Tetragonal HfTaNb from first principles

This crystal was built from TiTaNb (I4mm) by replacing Ti by Hf.

We optimised the atoms and lattice with plane-wave PBEsol in our DFT code, keeping the symmetry. For comparison we relaxed it with the hybrid HSE06 (our DFT code).

Computing times, on virtual CPUs of a shared AMD EPYC server
Method | k-points | One run
PBEsol (our DFT code) | 12×12×12 | 36 s on 1 CPU
r2SCAN (our DFT code) | 12×12×12 | 58 s on 1 CPU
r2SCAN-L (VASP) | 12×12×12 | not given
HSE06 (our DFT code) | 10×10×10 | 39 s on 6 CPUs
PBEsol+DMFT (w2dynamics) | 16×16×16 | not given
One run is the wall time to compute the 3-atom cell from scratch, at fixed geometry with those k-points, plus any analysis of its bands, orbitals and charges, which differs between methods. DMFT's k-points and times are for primitive cells, which can have fewer atoms, and one run covers its bands and all the iterations of its loop.

The plasma energy is the unscreened one, from the bands' slopes on the Fermi surface, which was sampled on a fine grid of its own, and not on the k-mesh. It is not the plasmon's energy, which is shifted by transitions between bands. Among metals that have been measured, Drude fits to optical data mostly come within 10% of such values for simple and noble metals. They are up to about 40% lower for transition metals and their compounds, and lower still for strongly correlated ones. The mean over directions is a root mean square. Spin-orbit coupling can matter with Hf and Ta: in tests on metals with 5d elements, it lowered the plasma energy by 5% typically and 17% at most. The resistivity is only the part that phonons cause in a perfect, ordered crystal, by the Boltzmann equation with harmonic phonons and no thermal expansion. In tests, half of 74 compounds measured 1.1 to 2 times r2SCAN's value, or 1.2 to 2.1 times PBEsol's, in part from their defects. A quarter measured more, carbides often several times as much, and a few about a third less than was computed. Spin-orbit coupling is left out, and can matter with Hf or Ta: in tests with Ta, W, Re, Ir and Pt, leaving it out put the resistivity 4 to 36% low. With a mean free path under about 3 nm a real metal's resistivity begins to saturate. That is left out, and may be why PBEsol puts titanium's and vanadium's about 25% high. Vanadium's is 60% high in r2SCAN, which makes its coupling too strong. The mean over directions is the inverse of the mean conductivity, and is near a polycrystal's value. HSE06 tends to make a metal's bands too wide and its moments too large, so a GGA is often nearer to measurement.

The crystal is tetragonal (I4mm). Its primitive cell in extended XYZ format, in Å:
3
Lattice="0 -3.3409 0 -3.3409 0 0 1.6705 -1.6705 -5.0718" pbc="T T T"
Hf 0 -3.341 -0.003
Nb 0 -3.341 -3.269
Ta -1.67 -1.67 -1.853

At 0 K, PBEsol finds no imaginary vibration in a supercell of 192 atoms. In PBEsol it is unstable against its elements.

Formation energy (eV/atom): PBEsol gives 0.059, HSE06 gives 0.083
Volume per atom (Å³): PBEsol gives 18.87, HSE06 gives 19.64
Resistivity from phonons at 300 K (mean over directions), in μΩ cm: PBEsol gives 40.7
Drude plasma energy (mean over directions), in eV: PBEsol gives 5.80

It has no band gap in PBEsol, and the states at the Fermi level are mainly Hf d, Nb d and Ta d. It has none in HSE06 either. Dynamical mean-field theory (PBEsol+DMFT in w2dynamics; U = 3 eV and J = 0.48 eV on Nb d) describes the paramagnet at 600 K. Such results depend on U and J. The paramagnet is a Fermi liquid. It has a mass enhancement of 1.0 and no large unscreened d moment.

A sample of this composition has been made, with a cell that fits Im-3m (Senga et al., 2026).